Relaxed structures: Cs2PtCl6

In Cs2PtCl6, a fraction x of the Cs atoms was replaced by Rb. Every composition used one cell of 9 atoms with 2 of these sites, and the atoms and the lattice relaxed.

Cs2PtCl6 (Fm-3m), relaxed in PBE (GPAW):
{"group": "Fm-3m", "cell": {"a": 10.535}, "sites": [["Cl", "24e", 0, 0, 0.2234], ["Cs", "8c", 0.25, 0.25, 0.25], ["Pt", "4a", 0, 0, 0]]}

CsRbPtCl6 (F-43m), relaxed in PBEsol (VASP):
{"group": "F-43m", "cell": {"a": 10.05}, "sites": [["Cl", "24f", 0, 0, 0.231], ["Cs", "4c", 0.25, 0.25, 0.25], ["Pt", "4a", 0, 0, 0], ["Rb", "4d", 0.25, 0.25, 0.75]]}

CsRbPtCl6 (F-43m), relaxed in PBE (GPAW):
{"group": "F-43m", "cell": {"a": 10.368}, "sites": [["Cl", "24f", 0, 0, 0.2268], ["Cs", "4c", 0.25, 0.25, 0.25], ["Pt", "4a", 0, 0, 0], ["Rb", "4d", 0.25, 0.25, 0.75]]}

Rb2PtCl6 (Fm-3m), relaxed in PBE (GPAW):
{"group": "Fm-3m", "cell": {"a": 10.183}, "sites": [["Cl", "24e", 0, 0, 0.2307], ["Pt", "4a", 0, 0, 0], ["Rb", "8c", 0.25, 0.25, 0.25]]}
